Relaxed structures: Al4C3

In Al4C3, one Al atom in 16 (site 1 of 2) was replaced by Mg, Ge or Hg. All runs used one cell of 28 atoms, in which the atoms and the lattice relaxed.

Mg substituting for Al (site 1 of 2) in Al4C3 (R-3m), 1 in 16, relaxed in PBEsol (VASP):
{"group": "R3m", "cell": {"a": 6.712, "c": 25.088}, "sites": [["Al", "3a", 0, 0, 0.2066], ["Al", "3a", 0, 0, 0.3712], ["Al", "3a", 0, 0, 0.7942], ["Al", "9b", 0.0009, 0.5004, 0.7937], ["Al", "9b", 0.0016, 0.5008, 0.3691], ["Al", "9b", 0.1682, 0.3364, 0.9641], ["Al", "9b", 0.1685, 0.3371, 0.5398], ["C", "3a", 0, 0, 0.2835], ["C", "3a", 0, 0, 0.5006], ["C", "3a", 0, 0, 0.718], ["C", "9b", 0.1668, 0.3335, 0.0501], ["C", "9b", 0.1674, 0.3349, 0.8334], ["C", "9b", 0.1755, 0.3509, 0.6162], ["Mg", "3a", 0, 0, 0.6266]]}

Ge substituting for Al (site 1 of 2) in Al4C3 (R-3m), 1 in 16, spin-polarized, relaxed in PBEsol (VASP):
{"group": "R3m", "cell": {"a": 6.682, "c": 24.953}, "sites": [["Al", "3a", 0, 0, 0.2058], ["Al", "3a", 0, 0, 0.6287], ["Al", "3a", 0, 0, 0.7951], ["Al", "9b", 0.0003, 0.5001, 0.2054], ["Al", "9b", 0.0032, 0.5016, 0.6273], ["Al", "9b", 0.0034, 0.5017, 0.3695], ["Al", "9b", 0.0038, 0.5019, 0.7958], ["C", "3a", 0, 0, 0.284], ["C", "3a", 0, 0, 0.4999], ["C", "3a", 0, 0, 0.7173], ["C", "9b", 0.0008, 0.5004, 0.2832], ["C", "9b", 0.1669, 0.3339, 0.8343], ["C", "9b", 0.1679, 0.3357, 0.0507], ["Ge", "3a", 0, 0, 0.37]]}

Hg substituting for Al (site 1 of 2) in Al4C3 (R-3m), 1 in 16, relaxed in PBEsol (VASP):
{"group": "R3m", "cell": {"a": 6.731, "c": 25.419}, "sites": [["Al", "3a", 0, 0, 0.2041], ["Al", "3a", 0, 0, 0.627], ["Al", "3a", 0, 0, 0.793], ["Al", "9b", 0.0057, 0.5028, 0.7947], ["Al", "9b", 0.0062, 0.5031, 0.3676], ["Al", "9b", 0.1674, 0.3347, 0.5401], ["Al", "9b", 0.1689, 0.3378, 0.9624], ["C", "3a", 0, 0, 0.2781], ["C", "3a", 0, 0, 0.5022], ["C", "3a", 0, 0, 0.7165], ["C", "9b", 0.0036, 0.5018, 0.5002], ["C", "9b", 0.0336, 0.5168, 0.7187], ["C", "9b", 0.1669, 0.3337, 0.6166], ["Hg", "3a", 0, 0, 0.3781]]}
